Ca4MgTe2S3 (Imm2)

Ca4MgTe2S3 was derived from Ca4MgS5 (Immm) by replacing 40% of the S by Te in an ordered pattern.

How was it computed?
HSE06: hybrid DFT (our DFT code), gave the structure
r2SCAN: meta-GGA DFT (our DFT code), relaxed for itself
SevenNet-l3i5+D3(BJ): machine-learned potential, relaxed for itself

Computing times, on virtual CPUs of a shared AMD EPYC server
Method | k-points | One run
HSE06 (our DFT code) | 4×4×4 | 80 s on 2 CPUs
r2SCAN (our DFT code) | 6×6×6 | 2.1 min on 1 CPU
revTPSS (VASP) | 6×6×6 | not given
MS-PBEl (VASP) | 6×6×6 | not given
HISS (our DFT code) | 4×4×4 | 2.1 min on 2 CPUs
SevenNet-l3i5+D3(BJ) | n/a | under 1 s on 1 CPU
One run is the wall time to compute the 10-atom cell from scratch, at fixed geometry with those k-points, plus any analysis of its bands, orbitals and charges, which differs between methods. Semilocal runs correct the energies, forces and stresses of HSE06 (our DFT code) and HISS (our DFT code) for a coarse k-mesh, and a single run's time leaves them out.

A machine-learned potential finds that this structure, once disturbed, distorts and gains at least 12 meV per atom. Spin-orbit coupling is left out of the properties listed below, though the crystal holds Te. The formation energy's elemental references include the S8 molecule. The HSE06 k-mesh is coarse, which can put its gap about 0.05 eV off.

Where are the atoms?
The crystal is orthorhombic (Imm2). Its primitive cell in fractional coordinates:
a, b, c = 4.109, 6.024, 11.033 Å; α, β, γ = 105.84°, 100.73°, 90°
Mg 0.0153 0.0153 0.0307
S 0.9963 0.4963 0.9926
S 0.5943 0.0943 0.1886
S 0.7991 0.2991 0.5982
Te 0.4143 0.9143 0.8287
Te 0.1952 0.6952 0.3903
Ca 0.8036 0.8036 0.6073
Ca 0.2005 0.2005 0.4011
Ca 0.5832 0.5832 0.1665
Ca 0.398 0.398 0.7961

What is known of its stability?
At 0 K, HSE06 finds it unstable, with imaginary vibration at the zone centre (down to 148i cm⁻¹).

What does the calculation predict?
Method | Band gap (eV) | Formation energy (eV/atom) | Volume per atom (Å³) | Harmonic-mean hole mass (m_e)
HSE06 | 2.58 | −1.877 | 25.78 | n/a
r2SCAN | 2.14 | −1.987 | 25.80 | 0.43
SevenNet-l3i5+D3(BJ) | n/a | −1.829 | 24.86 | n/a

In HSE06 the gap is indirect.